Relaxed structures: Na2Li2ZrO4

In Na2Li2ZrO4, a fraction x of the Na atoms was replaced by Ag. Every composition used one cell of 9 atoms with 2 of these sites, and the atoms and the lattice relaxed.

NaAgLi2ZrO4 (Cm), unstable to distortion according to a learned potential, relaxed in PBEsol:
{"group": "Cm", "cell": {"a": 10.986, "b": 3.225, "c": 7.657, "beta": 126.48}, "sites": [["Ag", "2a", 0.3346, 0.5, 0.2336], ["Li", "2a", 0.1517, 0.5, 0.3874], ["Li", "2a", 0.3456, 0, 0.6112], ["Na", "2a", 0.1748, 0, 0.7797], ["O", "2a", 0.0556, 0.5, 0.8741], ["O", "2a", 0.2094, 0, 0.3042], ["O", "2a", 0.2892, 0.5, 0.7004], ["O", "2a", 0.4415, 0, 0.1164], ["Zr", "2a", 0.4977, 0.5, 0.9931]]}

Ag2Li2ZrO4 (C2/m), unstable to distortion according to a learned potential, relaxed in PBEsol:
{"group": "C2/m", "cell": {"a": 11.449, "b": 3.222, "c": 7.127, "beta": 122.61}, "sites": [["Ag", "4i", 0.1832, 0, 0.8003], ["Li", "4i", 0.1558, 0.5, 0.4035], ["O", "4i", 0.036, 0.5, 0.8435], ["O", "4i", 0.2005, 0, 0.2871], ["Zr", "2a", 0, 0, 0]]}
